Relaxed structures: ZnNiTe2

Films of ZnNiTe2 with (10-10) faces were cut to different thicknesses. Each has the bulk's composition, and bare surfaces. The in-plane lattice was held at the bulk's, and all atoms relaxed.

ZnNiTe2 (P-3m1), relaxed in PBE (SIESTA):
{"group": "P-3m1", "cell": {"a": 4.284, "c": 5.411}, "sites": [["Ni", "1a", 0, 0, 0], ["Te", "2d", "1/3", "2/3", 0.7726], ["Zn", "1b", 0, 0, 0.5]]}

The (10-10) surface of ZnNiTe2 (P-3m1), 3.7 Å film, relaxed in PBEsol (VASP):
4
Lattice="4.2182 0 0 0 5.2081 0 0 0 15.4361" pbc="T T F"
Te 0 4.413 6.458
Ni 2.109 0 7.718
Zn 2.109 2.604 7.718
Te 0 0.796 8.979

The (10-10) surface of ZnNiTe2 (P-3m1), 3.7 Å film, relaxed in PBE (SIESTA):
4
Lattice="4.2846 0 0 0 5.4091 0 0 0 15.4361" pbc="T T F"
Te 0 4.516 6.42
Ni 2.142 0 7.718
Zn 2.142 2.705 7.718
Te 0 0.893 9.016

The (10-10) surface of ZnNiTe2 (P-3m1), 7.3 Å film, relaxed in PBEsol (VASP):
8
Lattice="4.2182 0 0 0 5.2081 0 0 0 19.0903" pbc="T T F"
Te 0 4.313 6.482
Zn 2.109 2.75 7.498
Ni 2.109 0.096 7.941
Te 0 1.232 8.937
Te 2.109 3.976 10.153
Ni 0 5.112 11.15
Zn 0 2.458 11.592
Te 2.109 0.895 12.608

The (10-10) surface of ZnNiTe2 (P-3m1), 7.3 Å film, relaxed in PBE (SIESTA):
8
Lattice="4.2846 0 0 0 5.4091 0 0 0 19.0903" pbc="T T F"
Te 0 4.444 6.394
Zn 2.142 2.866 7.505
Ni 2.142 0.061 7.898
Te 0 1.273 8.903
Te 2.142 4.136 10.187
Ni 0 5.349 11.192
Zn 0 2.543 11.586
Te 2.142 0.966 12.696

The (10-10) surface of ZnNiTe2 (P-3m1), 11.0 Å film, relaxed in PBEsol (VASP):
12
Lattice="4.2182 0 0 0 5.2081 0 0 0 22.7445" pbc="T T F"
Te 0 4.322 6.477
Zn 2.109 2.744 7.532
Ni 2.109 0.102 7.923
Te 0 1.196 8.941
Te 2.109 3.99 10.163
Ni 0 0 11.372
Zn 0 2.604 11.372
Te 2.109 1.218 12.581
Te 0 4.012 13.803
Ni 2.109 5.107 14.821
Zn 2.109 2.464 15.212
Te 0 0.886 16.268

The (10-10) surface of ZnNiTe2 (P-3m1), 11.0 Å film, relaxed in PBE (SIESTA):
12
Lattice="4.2846 0 0 0 5.4091 0 0 0 22.7445" pbc="T T F"
Te 0 4.47 6.359
Zn 2.142 2.861 7.481
Ni 2.142 0.089 7.846
Te 0 1.251 8.887
Te 2.142 4.143 10.148
Ni 0 0 11.372
Zn 0 2.705 11.372
Te 2.142 1.266 12.597
Te 0 4.158 13.857
Ni 2.142 5.32 14.899
Zn 2.142 2.548 15.264
Te 0 0.939 16.385

The (10-10) surface of ZnNiTe2 (P-3m1), 14.6 Å film, relaxed in PBEsol (VASP):
16
Lattice="4.2182 0 0 0 5.2081 0 0 0 26.3987" pbc="T T F"
Te 0 4.269 6.487
Zn 2.109 2.699 7.532
Ni 2.109 0.058 7.921
Te 0 1.172 8.949
Te 2.109 3.956 10.158
Ni 0 0.002 11.352
Zn 0 2.605 11.39
Te 2.109 1.173 12.583
Te 0 4.035 13.815
Zn 2.109 2.603 15.009
Ni 2.109 5.206 15.047
Te 0 1.252 16.24
Te 2.109 4.036 17.45
Ni 0 5.15 18.477
Zn 0 2.509 18.867
Te 2.109 0.94 19.912

The (10-10) surface of ZnNiTe2 (P-3m1), 14.6 Å film, relaxed in PBE (SIESTA):
16
Lattice="4.2846 0 0 0 5.4091 0 0 0 26.3987" pbc="T T F"
Te 0 4.425 6.338
Zn 2.142 2.819 7.466
Ni 2.142 0.043 7.81
Te 0 1.22 8.863
Te 2.142 4.11 10.118
Ni 0 0.039 11.337
Zn 0 2.711 11.35
Te 2.142 1.224 12.578
Te 0 4.185 13.821
Zn 2.142 2.698 15.048
Ni 2.142 5.37 15.062
Te 0 1.3 16.281
Te 2.142 4.189 17.535
Ni 0 5.366 18.589
Zn 0 2.59 18.932
Te 2.142 0.984 20.061
